Magnetic moments of Eu2Y6Ir5C12 (C2/m)

The starting structure is that of Y8Rh5C12 (C2/m), with the Y on one of its sites replaced by Eu, and Rh replaced by Ir.

Method
VASP relaxed the atoms and the lattice in PBE+U, with PBE PAW potentials (C, Y_sv, Eu, Ir), a 520 eV cutoff, Gaussian smearing of 0.1 eV, U = 6 eV on Eu f and 7×4×7 k-points along the computed cell's own vectors. The spins are collinear and spin–orbit coupling is left out, so no moment has an orbital part. An atom's moment is the part within a sphere round it, so the atoms' moments needn't add up to the cell's. In a test, a search of spin orders like the one below ended with antiparallel spins for three in four known antiferromagnets, and with parallel ones for seven in eight ferromagnets.

Computing times, on virtual CPUs of a shared Intel Xeon server
Method | k-points | Work | Runs | Total CPU time
PBE+U (VASP) | 7×4×7 | 1 cell of 25 atoms, relaxed | 4 | 40 h
A total includes any relaxation, mostly from another method's geometry, and further runs for band edges, spin states, other properties or references, whose cells and meshes can differ.

The PBE+U formation energy is against the pure elements, each relaxed by the same method, and has no fitted corrections. In a test on known compounds, such values lay typically 0.05 eV per atom from measured enthalpies, and over 0.18 in one case of ten. It doesn't show whether the crystal is stable against other compounds.

Results
Property | Method and value
Net spin moment of the 25-atom cell | PBE+U gives 14.00 μB
Formation energy | PBE+U gives −0.302 eV/atom
Volume | PBE+U gives 15.55 Å³ per atom

In PBE+U the state given has parallel spins, and no gap or one of under 0.1 eV. Its spins started with sizes of 7 μB on Eu. The crystal was first relaxed from a start with parallel spins, and one other pattern of signs was then tried at that geometry. The first state is the one given. The other had antiparallel spins that cancel, and lay 4 meV per atom of Eu above it. So small a difference leaves the true order open. The relaxation kept the symmetry of the atoms and their starting spins. Any distortions of under 0.02 Å were then averaged out.

Structure
The crystal is monoclinic (C2/m). Its 25-atom cell in JSON:
{"lattice_angstrom": [[0.0, 3.6187, 0.0], [-0.4011, 0.0, 7.4003], [14.507, -1.8094, 0.2091]], "species": ["C", "C", "C", "C", "C", "C", "C", "C", "C", "C", "C", "C", "Y", "Y", "Y", "Y", "Y", "Y", "Eu", "Eu", "Ir", "Ir", "Ir", "Ir", "Ir"], "fractional": [[0.9717, 0.2362, 0.9435], [0.0283, 0.7638, 0.0565], [0.9443, 0.3713, 0.8886], [0.0557, 0.6287, 0.1114], [0.8274, 0.6306, 0.6547], [0.1726, 0.3694, 0.3453], [0.7811, 0.6295, 0.5623], [0.2189, 0.3705, 0.4377], [0.8372, 0.0794, 0.6745], [0.1628, 0.9206, 0.3255], [0.7928, 0.1248, 0.5856], [0.2072, 0.8752, 0.4144], [0.7089, 0.1275, 0.4178], [0.2911, 0.8725, 0.5822], [0.6995, 0.6149, 0.3989], [0.3005, 0.3851, 0.6011], [0.5891, 0.8422, 0.1781], [0.4109, 0.1578, 0.8219], [0.5438, 0.3087, 0.0875], [0.4562, 0.6913, 0.9125], [0.0, 0.0, 0.0], [0.8852, 0.4971, 0.7704], [0.1148, 0.5029, 0.2296], [0.8752, 0.8628, 0.7505], [0.1248, 0.1372, 0.2495]]}

Spin moments in μB, in the same order of atoms:
PBE+U: −0.01 −0.01 0.00 0.00 0.00 0.00 0.00 0.00 0.00 0.00 0.00 0.00 0.00 0.00 0.01 0.01 0.01 0.01 6.71 6.71 −0.08 −0.03 −0.03 −0.01 −0.01